Relaxed structures: SrFeO3

In SrFeO3, every Fe atom was replaced by Ti or Hf. Each began in the structure of SrFeO3, and the atoms and the lattice relaxed within its symmetry.

SrFeO3 (Pm-3m), spin-polarized, relaxed in PBE+U (GPAW):
{"group": "Pm-3m", "cell": {"a": 3.919}, "sites": [["Fe", "1b", 0.5, 0.5, 0.5], ["O", "3c", 0, 0.5, 0.5], ["Sr", "1a", 0, 0, 0]]}

SrHfO3 (Pm-3m), unstable to distortion according to a learned potential, relaxed in PBE+U (GPAW):
{"group": "Pm-3m", "cell": {"a": 4.156}, "sites": [["Hf", "1b", 0.5, 0.5, 0.5], ["O", "3c", 0, 0.5, 0.5], ["Sr", "1a", 0, 0, 0]]}

SrTiO3 (Pm-3m), held on the lattice of SrFeO3, relaxed in PBEsol (VASP):
{"group": "Pm-3m", "cell": {"a": 3.795}, "sites": [["O", "3c", 0, 0.5, 0.5], ["Sr", "1a", 0, 0, 0], ["Ti", "1b", 0.5, 0.5, 0.5]]}

SrTiO3 (Pm-3m), held on the lattice of SrFeO3, relaxed in PBE+U (GPAW):
{"group": "Pm-3m", "cell": {"a": 3.919}, "sites": [["O", "3c", 0, 0.5, 0.5], ["Sr", "1a", 0, 0, 0], ["Ti", "1b", 0.5, 0.5, 0.5]]}

SrTiO3 (Pm-3m), held on the lattice of SrFeO3, relaxed in r2SCAN (VASP):
{"group": "Pm-3m", "cell": {"a": 3.834}, "sites": [["O", "3c", 0, 0.5, 0.5], ["Sr", "1a", 0, 0, 0], ["Ti", "1b", 0.5, 0.5, 0.5]]}
